Relaxed structures: Y2Cu3GaGe4

In Y2Cu3GaGe4, one Cu atom in 9 (4-fold site) was replaced by Li or Ag. All runs used one cell of 30 atoms, in which the atoms and the lattice relaxed.

Y2Cu3GaGe4 (C222), relaxed in r2SCAN:
{"group": "C222", "cell": {"a": 5.779, "b": 5.798, "c": 10.326}, "sites": [["Cu", "2a", 0, 0, 0], ["Cu", "4k", 0.25, 0.25, 0.3688], ["Ga", "2b", 0, 0.5, 0], ["Ge", "2c", 0, 0.5, 0.5], ["Ge", "2d", 0, 0, 0.5], ["Ge", "4k", 0.25, 0.25, 0.144], ["Y", "4k", 0.25, 0.25, 0.7442]]}

Y2Cu3GaGe4 (C222), relaxed in PBEsol:
{"group": "C222", "cell": {"a": 5.733, "b": 5.754, "c": 10.269}, "sites": [["Cu", "2a", 0, 0, 0], ["Cu", "4k", 0.25, 0.25, 0.3683], ["Ga", "2b", 0, 0.5, 0], ["Ge", "2c", 0, 0.5, 0.5], ["Ge", "2d", 0, 0, 0.5], ["Ge", "4k", 0.25, 0.25, 0.1441], ["Y", "4k", 0.25, 0.25, 0.7463]]}

Y2Cu3GaGe4 (C222), relaxed in HSE06:
{"group": "C222", "cell": {"a": 5.775, "b": 5.798, "c": 10.443}, "sites": [["Cu", "2a", 0, 0, 0], ["Cu", "4k", 0.25, 0.25, 0.3675], ["Ga", "2b", 0, 0.5, 0], ["Ge", "2c", 0, 0.5, 0.5], ["Ge", "2d", 0, 0, 0.5], ["Ge", "4k", 0.25, 0.25, 0.1445], ["Y", "4k", 0.25, 0.25, 0.7437]]}

Y2Cu3GaGe4 (C222), relaxed in HSE12:
{"group": "C222", "cell": {"a": 5.763, "b": 5.789, "c": 10.448}, "sites": [["Cu", "2a", 0, 0, 0], ["Cu", "4k", 0.25, 0.25, 0.3673], ["Ga", "2b", 0, 0.5, 0], ["Ge", "2c", 0, 0.5, 0.5], ["Ge", "2d", 0, 0, 0.5], ["Ge", "4k", 0.25, 0.25, 0.1446], ["Y", "4k", 0.25, 0.25, 0.743]]}

Li substituting for Cu (4-fold site) in Y2Cu3GaGe4 (C222), 1 in 9, relaxed in r2SCAN:
{"group": "C222", "cell": {"a": 5.78, "b": 17.402, "c": 10.386}, "sites": [["Cu", "4g", 0, 0.334, 0], ["Cu", "4k", 0.25, 0.25, 0.6326], ["Cu", "8l", 0.2488, 0.4159, 0.3705], ["Ga", "2b", 0, 0.5, 0], ["Ga", "4g", 0, 0.165, 0], ["Ge", "2c", 0, 0.5, 0.5], ["Ge", "2d", 0, 0, 0.5], ["Ge", "4h", 0, 0.1673, 0.5], ["Ge", "4h", 0, 0.3322, 0.5], ["Ge", "4k", 0.25, 0.25, 0.8569], ["Ge", "8l", 0.2486, 0.4169, 0.1465], ["Li", "2a", 0, 0, 0], ["Y", "4k", 0.25, 0.25, 0.2569], ["Y", "8l", 0.2498, 0.0842, 0.74]]}

Li substituting for Cu (4-fold site) in Y2Cu3GaGe4 (C222), 1 in 9, relaxed in PBEsol:
{"group": "C222", "cell": {"a": 5.733, "b": 17.26, "c": 10.328}, "sites": [["Cu", "4g", 0, 0.334, 0], ["Cu", "4k", 0.25, 0.25, 0.6333], ["Cu", "8l", 0.249, 0.416, 0.37], ["Ga", "2b", 0, 0.5, 0], ["Ga", "4g", 0, 0.1648, 0], ["Ge", "2c", 0, 0.5, 0.5], ["Ge", "2d", 0, 0, 0.5], ["Ge", "4h", 0, 0.1673, 0.5], ["Ge", "4h", 0, 0.3322, 0.5], ["Ge", "4k", 0.25, 0.25, 0.8571], ["Ge", "8l", 0.2482, 0.4169, 0.1467], ["Li", "2a", 0, 0, 0], ["Y", "4k", 0.25, 0.25, 0.2543], ["Y", "8l", 0.2496, 0.0842, 0.7424]]}

Li substituting for Cu (4-fold site) in Y2Cu3GaGe4 (C222), 1 in 9, relaxed in HSE06:
{"group": "C222", "cell": {"a": 5.774, "b": 17.404, "c": 10.488}, "sites": [["Cu", "4g", 0, 0.3343, 0], ["Cu", "4k", 0.25, 0.25, 0.6341], ["Cu", "8l", 0.249, 0.4159, 0.3688], ["Ga", "2b", 0, 0.5, 0], ["Ga", "4g", 0, 0.165, 0], ["Ge", "2c", 0, 0.5, 0.5], ["Ge", "2d", 0, 0, 0.5], ["Ge", "4h", 0, 0.1673, 0.5], ["Ge", "4h", 0, 0.3322, 0.5], ["Ge", "4k", 0.25, 0.25, 0.8567], ["Ge", "8l", 0.2499, 0.0826, 0.1463], ["Li", "2a", 0, 0, 0], ["Y", "4k", 0.25, 0.25, 0.2568], ["Y", "8l", 0.2498, 0.4159, 0.74]]}

Li substituting for Cu (4-fold site) in Y2Cu3GaGe4 (C222), 1 in 9, relaxed in HSE12:
{"group": "C222", "cell": {"a": 5.764, "b": 17.38, "c": 10.487}, "sites": [["Cu", "4g", 0, 0.3343, 0], ["Cu", "4k", 0.25, 0.25, 0.6343], ["Cu", "8l", 0.2491, 0.416, 0.3685], ["Ga", "2b", 0, 0.5, 0], ["Ga", "4g", 0, 0.1651, 0], ["Ge", "2c", 0, 0.5, 0.5], ["Ge", "2d", 0, 0, 0.5], ["Ge", "4h", 0, 0.1672, 0.5], ["Ge", "4h", 0, 0.3322, 0.5], ["Ge", "4k", 0.25, 0.25, 0.8568], ["Ge", "8l", 0.2496, 0.0825, 0.1461], ["Li", "2a", 0, 0, 0], ["Y", "4k", 0.25, 0.25, 0.2573], ["Y", "8l", 0.2497, 0.4159, 0.7396]]}

Ag substituting for Cu (4-fold site) in Y2Cu3GaGe4 (C222), 1 in 9, relaxed in r2SCAN:
{"group": "C222", "cell": {"a": 5.811, "b": 17.481, "c": 10.37}, "sites": [["Ag", "2a", 0, 0, 0], ["Cu", "4g", 0, 0.33, 0], ["Cu", "4k", 0.25, 0.25, 0.6301], ["Cu", "8l", 0.2499, 0.4168, 0.371], ["Ga", "2b", 0, 0.5, 0], ["Ga", "4g", 0, 0.1685, 0], ["Ge", "2c", 0, 0.5, 0.5], ["Ge", "2d", 0, 0, 0.5], ["Ge", "4h", 0, 0.1669, 0.5], ["Ge", "4h", 0, 0.3332, 0.5], ["Ge", "4k", 0.25, 0.25, 0.854], ["Ge", "8l", 0.2383, 0.4125, 0.1475], ["Y", "4k", 0.25, 0.25, 0.259], ["Y", "8l", 0.248, 0.0836, 0.7407]]}

Ag substituting for Cu (4-fold site) in Y2Cu3GaGe4 (C222), 1 in 9, relaxed in PBEsol:
{"group": "C222", "cell": {"a": 5.762, "b": 17.344, "c": 10.311}, "sites": [["Ag", "2a", 0, 0, 0], ["Cu", "4g", 0, 0.3303, 0], ["Cu", "4k", 0.25, 0.25, 0.6306], ["Cu", "8l", 0.25, 0.4168, 0.3705], ["Ga", "2b", 0, 0.5, 0], ["Ga", "4g", 0, 0.1682, 0], ["Ge", "2c", 0, 0.5, 0.5], ["Ge", "2d", 0, 0, 0.5], ["Ge", "4h", 0, 0.1669, 0.5], ["Ge", "4h", 0, 0.3332, 0.5], ["Ge", "4k", 0.25, 0.25, 0.854], ["Ge", "8l", 0.2384, 0.4127, 0.1476], ["Y", "4k", 0.25, 0.25, 0.2564], ["Y", "8l", 0.2477, 0.0835, 0.7433]]}

Ag substituting for Cu (4-fold site) in Y2Cu3GaGe4 (C222), 1 in 9, relaxed in HSE06:
{"group": "C222", "cell": {"a": 5.804, "b": 17.479, "c": 10.484}, "sites": [["Ag", "2a", 0, 0, 0], ["Cu", "4g", 0, 0.3307, 0], ["Cu", "4k", 0.25, 0.25, 0.6317], ["Cu", "8l", 0.2497, 0.0832, 0.3696], ["Ga", "2b", 0, 0.5, 0], ["Ga", "4g", 0, 0.1683, 0], ["Ge", "2c", 0, 0.5, 0.5], ["Ge", "2d", 0, 0, 0.5], ["Ge", "4h", 0, 0.167, 0.5], ["Ge", "4h", 0, 0.3332, 0.5], ["Ge", "4k", 0.25, 0.25, 0.8539], ["Ge", "8l", 0.2393, 0.4128, 0.1479], ["Y", "4k", 0.25, 0.25, 0.2588], ["Y", "8l", 0.2485, 0.0835, 0.7403]]}

Ag substituting for Cu (4-fold site) in Y2Cu3GaGe4 (C222), 1 in 9, relaxed in HSE12:
{"group": "C222", "cell": {"a": 5.792, "b": 17.453, "c": 10.488}, "sites": [["Ag", "2a", 0, 0, 0], ["Cu", "4g", 0, 0.3307, 0], ["Cu", "4k", 0.25, 0.25, 0.6321], ["Cu", "8l", 0.2497, 0.0832, 0.3693], ["Ga", "2b", 0, 0.5, 0], ["Ga", "4g", 0, 0.1683, 0], ["Ge", "2c", 0, 0.5, 0.5], ["Ge", "2d", 0, 0, 0.5], ["Ge", "4h", 0, 0.167, 0.5], ["Ge", "4h", 0, 0.3332, 0.5], ["Ge", "4k", 0.25, 0.25, 0.854], ["Ge", "8l", 0.2393, 0.4129, 0.1478], ["Y", "4k", 0.25, 0.25, 0.2591], ["Y", "8l", 0.2485, 0.0835, 0.7399]]}
